Relaxed structures: In2Al3BAs6

In In2Al3BAs6, one In atom in 6 (site 2 of 2) was replaced by Si, Ga or Ge. All runs used one cell of 36 atoms, in which the atoms and the lattice relaxed.

In2Al3BAs6 (Cm), relaxed in r2SCAN+D3(BJ):
{"group": "Cm", "cell": {"a": 13.312, "b": 3.979, "c": 11.382, "beta": 115.69}, "sites": [["Al", "2a", 0.1708, 0.5, 0.3393], ["Al", "2a", 0.3316, 0, 0.1668], ["Al", "2a", 0.4941, 0.5, 0.9924], ["As", "2a", 0.166, 0, 0.2066], ["As", "2a", 0.1914, 0, 0.7018], ["As", "2a", 0.3299, 0.5, 0.5668], ["As", "2a", 0.339, 0.5, 0.0514], ["As", "2a", 0.4789, 0, 0.854], ["As", "2a", 0.4991, 0, 0.364], ["B", "2a", 0.3343, 0, 0.6728], ["In", "2a", 0.167, 0.5, 0.8297], ["In", "2a", 0.4979, 0.5, 0.5045]]}

In2Al3BAs6 (Cm), relaxed in HISS:
{"group": "Cm", "cell": {"a": 13.29, "b": 3.973, "c": 11.383, "beta": 115.66}, "sites": [["Al", "2a", 0.1706, 0.5, 0.3398], ["Al", "2a", 0.3315, 0, 0.1669], ["Al", "2a", 0.4938, 0.5, 0.9919], ["As", "2a", 0.1657, 0, 0.2068], ["As", "2a", 0.1914, 0, 0.7019], ["As", "2a", 0.3306, 0.5, 0.5675], ["As", "2a", 0.3383, 0.5, 0.0507], ["As", "2a", 0.4791, 0, 0.8532], ["As", "2a", 0.4987, 0, 0.3648], ["B", "2a", 0.3344, 0, 0.6725], ["In", "2a", 0.1674, 0.5, 0.8292], ["In", "2a", 0.4985, 0.5, 0.5049]]}

Si substituting for In (site 2 of 2) in In2Al3BAs6 (Cm), 1 in 6, relaxed in r2SCAN:
36
Lattice="6.6247 6.0088 -0.0215 -6.6247 6.0088 0.0215 -4.8512 0 10.2198" pbc="T T T"
As -2.481 8.012 0.362
As -2.343 3.99 0.516
As 4.282 6.024 0.494
Al 3.585 4.019 1.653
Al -3.04 5.996 1.674
Al 3.569 8.012 1.67
As 1.201 4.019 2.122
As -5.423 5.996 2.144
As 1.164 8.012 2.108
Al -6 3.995 3.509
Al 0.624 6.02 3.488
Al -6.007 8.012 3.487
As -1.795 2.003 3.717
As -1.788 6.019 3.721
As -1.788 10.004 3.721
In -2.548 3.998 5.144
In 4.076 6.017 5.122
In -2.456 8.012 5.197
As -5.067 4.017 5.848
As 1.558 5.998 5.827
As -5.016 8.012 5.837
B -5.369 2.003 6.826
B -5.485 6.15 6.907
B -5.485 9.874 6.907
As -0.937 3.867 7.228
As -7.562 6.148 7.249
As -0.797 8.012 7.2
Si -8.37 8.012 8.449
In -8.434 4.021 8.486
In -1.809 5.994 8.464
As -4.228 2.003 8.691
As -4.429 6.034 8.74
As -4.429 9.99 8.74
Al -4.829 4.003 10.129
Al 1.796 6.011 10.107
Al -4.898 8.012 10.136

Si substituting for In (site 2 of 2) in In2Al3BAs6 (Cm), 1 in 6, relaxed in PBEsol:
36
Lattice="6.6057 5.9685 -0.0295 -6.6057 5.9685 0.0295 -4.8496 0 10.2233" pbc="T T T"
As -2.482 7.958 0.352
As -2.33 3.961 0.517
As 4.275 5.987 0.487
Al 3.567 3.99 1.643
Al -3.039 5.958 1.673
Al 3.543 7.958 1.668
As 1.188 3.99 2.122
As 1.144 7.958 2.109
As -5.418 5.957 2.152
Al -5.983 3.973 3.526
Al 0.623 5.975 3.497
Al -5.99 7.958 3.508
As -1.803 1.99 3.726
As -1.788 5.985 3.721
As -1.788 9.931 3.721
In -2.551 3.981 5.146
In 4.054 5.966 5.117
In -2.458 7.958 5.207
As 1.543 5.944 5.843
As -5.062 4.004 5.872
As -5.008 7.958 5.855
B -5.36 1.99 6.853
B -5.471 6.077 6.904
B -5.471 9.839 6.904
As -0.932 3.859 7.213
As -7.538 6.088 7.243
As -0.796 7.958 7.201
Si -8.349 7.958 8.436
In -8.425 3.992 8.501
In -1.819 5.955 8.472
As -4.214 1.99 8.677
As -4.429 5.989 8.73
As -4.429 9.927 8.73
Al -4.818 3.972 10.129
Al 1.788 5.975 10.099
Al -4.903 7.958 10.136

Si substituting for In (site 2 of 2) in In2Al3BAs6 (Cm), 1 in 6, relaxed in r2SCAN+D3(BJ):
36
Lattice="6.5951 5.9811 -0.0188 -6.5951 5.9811 0.0188 -4.8256 0 10.1646" pbc="T T T"
As -2.471 7.975 0.36
As -2.328 3.971 0.512
As 4.267 5.998 0.494
Al 3.57 4 1.644
Al -3.025 5.968 1.663
Al 3.553 7.975 1.663
As 1.197 4 2.11
As -5.398 5.968 2.129
As 1.16 7.975 2.099
Al -5.971 3.979 3.49
Al 0.624 5.99 3.471
Al -5.977 7.975 3.468
As -1.786 1.994 3.7
As -1.778 5.993 3.7
As -1.778 9.957 3.7
In -2.538 3.983 5.118
In 4.057 5.985 5.1
In -2.444 7.975 5.172
As -5.045 4.003 5.818
As 1.55 5.966 5.799
As -4.992 7.975 5.802
B -5.339 1.994 6.788
B -5.458 6.118 6.863
B -5.458 9.832 6.863
As -0.932 3.851 7.19
As -7.527 6.117 7.208
As -0.789 7.975 7.165
In -8.397 4.001 8.44
In -1.802 5.967 8.421
Si -8.332 7.975 8.402
As -4.201 1.994 8.642
As -4.408 6.006 8.692
As -4.408 9.944 8.692
Al -4.799 3.984 10.071
Al 1.796 5.984 10.053
Al -4.872 7.975 10.084

Ga substituting for In (site 2 of 2) in In2Al3BAs6 (Cm), 1 in 6, relaxed in r2SCAN:
36
Lattice="6.646 5.9747 -0.0269 -6.646 5.9747 0.0269 -4.875 0 10.2866" pbc="T T T"
As -2.472 7.966 0.416
As -2.365 3.973 0.532
As 4.281 5.985 0.505
Al 3.6 3.976 1.669
Al -3.046 5.982 1.696
Al 3.586 7.966 1.693
As 1.203 3.987 2.118
As -5.443 5.971 2.145
As 1.179 7.966 2.113
Al -6.037 3.984 3.511
Al 0.609 5.974 3.484
Al -6.036 7.966 3.507
As -1.798 5.981 3.74
As -1.798 9.951 3.74
As -1.805 1.992 3.751
In -2.5 3.988 5.204
In 4.146 5.97 5.177
In -2.469 7.966 5.216
As -5.048 3.999 5.849
As 1.598 5.958 5.822
As -5.028 7.966 5.851
B -5.44 1.992 6.94
B -5.512 6.01 6.95
B -5.512 9.923 6.95
As -0.844 7.966 7.238
As -0.923 3.903 7.264
As -7.569 6.055 7.291
In -1.823 5.961 8.531
Ga -8.418 7.966 8.519
In -8.469 3.997 8.558
As -4.29 1.992 8.753
As -4.45 5.983 8.791
As -4.45 9.95 8.791
Al -4.878 3.965 10.191
Al 1.768 5.993 10.164
Al -4.951 7.966 10.207

Ga substituting for In (site 2 of 2) in In2Al3BAs6 (Cm), 1 in 6, relaxed in PBEsol:
36
Lattice="6.6278 5.9514 -0.0288 -6.6278 5.9514 0.0288 -4.8645 0 10.2695" pbc="T T T"
As -2.471 7.935 0.407
As -2.357 3.957 0.53
As 4.271 5.962 0.501
Al 3.584 3.959 1.665
Al -3.044 5.96 1.694
Al 3.567 7.935 1.691
As 1.191 3.972 2.114
As -5.437 5.947 2.143
As 1.163 7.935 2.109
Al -6.018 3.969 3.519
Al 0.609 5.95 3.49
Al -6.017 7.935 3.514
As -1.799 5.96 3.74
As -1.799 9.91 3.74
As -1.807 1.984 3.752
In -2.5 3.975 5.201
In 4.128 5.944 5.173
In -2.469 7.935 5.219
As 1.588 5.935 5.83
As -5.039 3.984 5.859
As -5.02 7.935 5.858
B -5.421 1.984 6.924
B -5.491 5.981 6.929
B -5.491 9.889 6.929
As -0.911 3.892 7.245
As -0.833 7.935 7.226
As -7.538 6.027 7.274
In -8.447 3.982 8.544
In -1.819 5.937 8.515
Ga -8.396 7.935 8.493
As -4.275 1.984 8.719
As -4.439 5.96 8.761
As -4.439 9.911 8.761
Al 1.766 5.972 10.136
Al -4.862 3.947 10.165
Al -4.94 7.935 10.183

Ga substituting for In (site 2 of 2) in In2Al3BAs6 (Cm), 1 in 6, relaxed in r2SCAN+D3(BJ):
36
Lattice="6.6179 5.9445 -0.0276 -6.6179 5.9445 0.0276 -4.8555 0 10.2409" pbc="T T T"
As -2.463 7.926 0.412
As -2.352 3.952 0.53
As 4.265 5.955 0.502
Al 3.584 3.956 1.66
Al -3.034 5.952 1.687
Al 3.57 7.926 1.685
As 1.198 3.967 2.108
As -5.42 5.94 2.136
As 1.173 7.926 2.103
Al -6.011 3.964 3.497
Al 0.607 5.944 3.469
Al -6.009 7.926 3.493
As -1.796 1.982 3.734
As -1.79 5.952 3.722
As -1.79 9.9 3.722
In -2.492 3.969 5.181
In 4.126 5.939 5.154
In -2.461 7.926 5.196
As -5.028 3.98 5.823
As 1.59 5.928 5.795
As -5.008 7.926 5.824
B -5.416 1.982 6.908
B -5.489 5.978 6.916
B -5.489 9.874 6.916
As -0.921 3.884 7.232
As -0.84 7.926 7.207
As -7.539 6.024 7.259
In -8.439 3.977 8.523
In -1.821 5.931 8.495
Ga -8.386 7.926 8.48
As -4.27 1.982 8.713
As -4.433 5.953 8.753
As -4.433 9.899 8.753
Al -4.856 3.944 10.147
Al 1.762 5.964 10.119
Al -4.93 7.926 10.164

Ga substituting for In (site 2 of 2) in In2Al3BAs6 (Cm), 1 in 6, relaxed in HISS:
36
Lattice="6.6085 5.935 -0.0287 -6.6085 5.935 0.0287 -4.8504 0 10.2465" pbc="T T T"
As -2.461 7.913 0.41
As -2.357 3.946 0.524
As 4.251 5.945 0.495
Al 3.577 3.949 1.663
Al -3.031 5.942 1.692
Al 3.563 7.913 1.687
As 1.191 3.96 2.111
As -5.417 5.931 2.139
As 1.166 7.913 2.105
Al -6.007 3.958 3.505
Al 0.602 5.934 3.476
Al -6.006 7.913 3.501
As -1.803 1.978 3.744
As -1.797 5.941 3.733
As -1.797 9.886 3.733
In -2.482 3.961 5.188
In 4.126 5.931 5.159
In -2.455 7.913 5.198
As -5.014 3.972 5.833
As 1.594 5.92 5.804
As -4.996 7.913 5.833
B -5.41 1.978 6.909
B -5.477 5.965 6.916
B -5.477 9.861 6.916
As -0.917 3.881 7.234
As -0.844 7.913 7.209
As -7.526 6.011 7.263
In -8.42 3.97 8.523
In -1.812 5.921 8.495
Ga -8.374 7.913 8.483
As -4.269 1.978 8.712
As -4.421 5.943 8.749
As -4.421 9.884 8.749
Al -4.854 3.939 10.149
Al 1.754 5.952 10.12
Al -4.925 7.913 10.162

Ge substituting for In (site 2 of 2) in In2Al3BAs6 (Cm), 1 in 6, relaxed in r2SCAN:
36
Lattice="6.6683 6.0116 -0.0221 -6.6683 6.0116 0.0221 -4.8842 0 10.2321" pbc="T T T"
As -2.438 8.016 0.425
As -2.377 4.003 0.527
As 4.291 6.017 0.505
Al 3.606 4.013 1.672
Al -3.062 6.006 1.694
Al 3.599 8.016 1.677
As 1.208 4.017 2.115
As -5.46 6.003 2.137
As 1.192 8.016 2.112
Al -6.043 3.998 3.507
Al 0.625 6.021 3.485
Al -6.047 8.016 3.486
As -1.791 2.004 3.713
As -1.795 6.018 3.731
As -1.795 10.013 3.731
In 4.123 6.029 5.128
In -2.545 3.991 5.151
In -2.491 8.016 5.19
As -5.079 4.002 5.845
As 1.589 6.017 5.823
As -5.051 8.016 5.833
B -5.448 2.004 6.849
B -5.508 6.127 6.91
B -5.508 9.904 6.91
As -0.903 3.912 7.205
As -7.571 6.107 7.227
As -0.835 8.016 7.191
In -8.486 4.023 8.498
In -1.818 5.996 8.476
Ge -8.443 8.016 8.474
As -4.375 2.004 8.717
As -4.45 6.029 8.747
As -4.45 10.002 8.747
Al -4.899 4.01 10.142
Al 1.769 6.01 10.12
Al -4.911 8.016 10.151

Ge substituting for In (site 2 of 2) in In2Al3BAs6 (Cm), 1 in 6, relaxed in PBEsol:
36
Lattice="6.6437 5.9765 -0.0317 -6.6437 5.9765 0.0317 -4.8809 0 10.2382" pbc="T T T"
As -2.445 7.969 0.411
As -2.363 3.977 0.528
As 4.281 5.984 0.496
Al 3.582 3.988 1.66
Al -3.062 5.973 1.692
Al 3.572 7.969 1.674
As 1.191 3.992 2.119
As 1.169 7.969 2.114
As -5.452 5.969 2.151
Al -6.022 3.979 3.528
Al 0.621 5.982 3.496
Al -6.025 7.969 3.512
As -1.799 1.992 3.726
As -1.796 5.992 3.73
As -1.796 9.945 3.73
In 4.094 5.98 5.118
In -2.55 3.981 5.15
In -2.492 7.969 5.203
As 1.57 5.965 5.84
As -5.074 3.996 5.872
As -5.042 7.969 5.858
B -5.428 1.992 6.873
B -5.489 6.06 6.909
B -5.489 9.878 6.909
As -0.902 3.912 7.19
As -7.546 6.049 7.222
As -0.829 7.969 7.195
In -8.471 3.996 8.515
In -1.828 5.965 8.483
Ge -8.417 7.969 8.455
As -4.346 1.992 8.711
As -4.448 5.99 8.74
As -4.448 9.947 8.74
Al -4.883 3.985 10.148
Al 1.761 5.976 10.117
Al -4.916 7.969 10.151

Ge substituting for In (site 2 of 2) in In2Al3BAs6 (Cm), 1 in 6, relaxed in r2SCAN+D3(BJ):
36
Lattice="6.6337 5.984 -0.0226 -6.6337 5.984 0.0226 -4.8597 0 10.1831" pbc="T T T"
As -2.431 7.979 0.419
As -2.361 3.984 0.523
As 4.272 5.989 0.501
Al 3.587 3.995 1.661
Al -3.047 5.978 1.684
Al 3.578 7.979 1.666
As 1.201 3.999 2.108
As -5.432 5.974 2.13
As 1.183 7.979 2.103
Al -6.009 3.98 3.494
Al 0.625 5.994 3.472
Al -6.013 7.979 3.472
As -1.782 1.995 3.695
As -1.785 5.992 3.712
As -1.785 9.965 3.712
In -2.538 3.975 5.123
In 4.096 5.999 5.1
In -2.478 7.979 5.169
As -5.056 3.986 5.82
As 1.577 5.988 5.798
As -5.026 7.979 5.807
B -5.412 1.995 6.814
B -5.481 6.102 6.875
B -5.481 9.855 6.875
As -0.903 3.894 7.168
As -7.537 6.079 7.191
As -0.826 7.979 7.16
In -1.814 5.969 8.435
Ge -8.404 7.979 8.429
In -8.448 4.004 8.457
As -4.342 1.995 8.677
As -4.43 6.002 8.706
As -4.43 9.955 8.706
Al -4.868 3.991 10.096
Al 1.766 5.982 10.073
Al -4.888 7.979 10.104
